TaW3N4 (P-6m2)

The starting structure is that of WN (P-6m2), with 1/4 of the W replaced by Ta in one ordered arrangement.

Structure relaxed by PBEsol in a DFT program. Relaxed separately: the machine-learned potential PET-OMAD-S and r2SCAN.

Computing times, on virtual CPUs of a shared Intel Xeon (Granite Rapids) server
Method | k-points | One run
PBEsol | 15×15×3 | 42 s on 1 CPU
r2SCAN | 15×15×3 | 23 s on 1 CPU
PET-OMAD-S | n/a | under 1 s on 1 CPU
One run is the wall time to compute the 8-atom cell from scratch, at fixed geometry with those k-points, plus any analysis of its bands, orbitals and charges, which differs between methods.

The resistivity is only the part that phonons cause in a perfect, ordered crystal, by the Boltzmann equation with harmonic phonons and no thermal expansion. In tests, half of 39 compounds measured 1.2 to 2 times PBEsol's, in part from their defects. A third measured more, carbides often several times as much, and a few somewhat less. Spin-orbit coupling is left out, and can matter with Ta or W: in tests with Ta, W, Re, Ir and Pt, leaving it out put the resistivity 4 to 36% low. With a mean free path under about 3 nm a real metal's resistivity begins to saturate. That is left out, and may be why PBEsol puts titanium's and vanadium's about 25% high. The mean over directions is the inverse of the mean conductivity, and is near a polycrystal's value.

The crystal is hexagonal (P-6m2). Its primitive cell in POSCAR format:
TaW3N4
1.0
2.8653 0 0
-1.4327 2.4814 0
0 0 11.4736
N Ta W
4 1 3
Direct
0.6667 0.3333 0.8737
0.6667 0.3333 0.1263
0.6667 0.3333 0.3726
0.6667 0.3333 0.6274
0 0 0
0 0 0.2508
0 0 0.5
0 0 0.7492

Formation energy (eV/atom): PBEsol gives −0.527, PET-OMAD-S gives −0.563, r2SCAN gives −0.434
Volume per atom (Å³): PBEsol gives 10.20, PET-OMAD-S gives 10.24, r2SCAN gives 10.33
Resistivity from phonons at 300 K (mean over directions), in μΩ cm: PBEsol gives 52.1
Bulk modulus (GPa): PBEsol gives 393, PET-OMAD-S gives 350, r2SCAN gives 388

It has no band gap in PBEsol, and the states at the Fermi level are mainly W d.

At 0 K, PBEsol finds no imaginary vibration in a supercell of 144 atoms.